Computed properties of SnGeSSe (P2/m)

The starting structure is that of GeSe (Fm-3m), with 1/2 of the Se replaced by S and 1/2 of the Ge replaced by Sn in one ordered arrangement.

Structure relaxed by r2SCAN in the program VASP. Relaxed separately: PBEsol (GPAW), the machine-learned potential MACE-MPA-0 and MS-B86bl (VASP).

Computing times, on virtual CPUs of a shared Intel Xeon server
Method | k-points | One run
r2SCAN (VASP) | 4×7×4 | not given
r2SCAN (GPAW) | 4×7×4 | 2.9 min on 8 CPUs
PBEsol (GPAW) | 4×7×4 | 3 min on 2 CPUs
LAK (VASP) | 4×7×4 | not given
MS-B86bl (VASP) | 4×7×4 | not given
HSE06 (VASP) | 3×4×3 | not given
MACE-MPA-0 | n/a | under 1 s on 1 CPU
One run is the wall time to compute the 8-atom cell from scratch, at fixed geometry with those k-points, plus any analysis of its bands, orbitals and charges, which differs between methods. Semilocal runs correct the energies, forces and stresses of HSE06 (VASP) for a coarse k-mesh, and a single run's time leaves them out.

A machine-learned potential finds that this structure, once disturbed, distorts and gains at least 32 meV per atom. The formation energy's elemental references include the S8 molecule. MS-B86bl is a meta-GGA “made simple”, meant for molecules on metals.

Property | Method and value
Formation energy (eV/atom) | r2SCAN gives −0.246, PBEsol gives −0.339, MACE-MPA-0 gives −0.301, MS-B86bl gives −0.183
Volume per atom (Å³) | r2SCAN gives 23.35, PBEsol gives 22.52, MACE-MPA-0 gives 23.87, MS-B86bl gives 23.43
Bulk modulus (GPa) | MACE-MPA-0 gives 58

It has no band gap in r2SCAN. It has none in HSE06 either.

At 0 K, MACE-MPA-0 finds it unstable, with imaginary vibration at the zone centre (down to 101i cm⁻¹).

The crystal is monoclinic, P2/m (No. 10), with a = 6.989 Å, b = 4.035 Å, c = 7.019 Å, β = 109.3°. Its sites are S 2n (0.244, 1/2, 0.234); Ge 1a (0, 0, 0), 1e (1/2, 1/2, 0); Se 2m (0.744, 0, 0.232); Sn 1f (0, 1/2, 1/2), 1g (1/2, 0, 1/2).